Relaxed structures: NaCuInS3

In NaCuInS3, every In atom was replaced by Al or Ga. Each began in the structure of NaCuInS3, and the atoms and the lattice relaxed within its symmetry.

NaCuGaS3 (Imm2), held on the lattice of NaCuInS3, relaxed in PBE (VASP):
{"group": "Imm2", "cell": {"a": 3.705, "b": 4.571, "c": 14.366}, "sites": [["Cu", "2b", 0, 0.5, 0.0076], ["Ga", "2b", 0, 0.5, 0.3432], ["Na", "2b", 0, 0.5, 0.652], ["S", "2a", 0, 0, 0.9761], ["S", "2b", 0, 0.5, 0.1724], ["S", "2b", 0, 0.5, 0.8486]]}
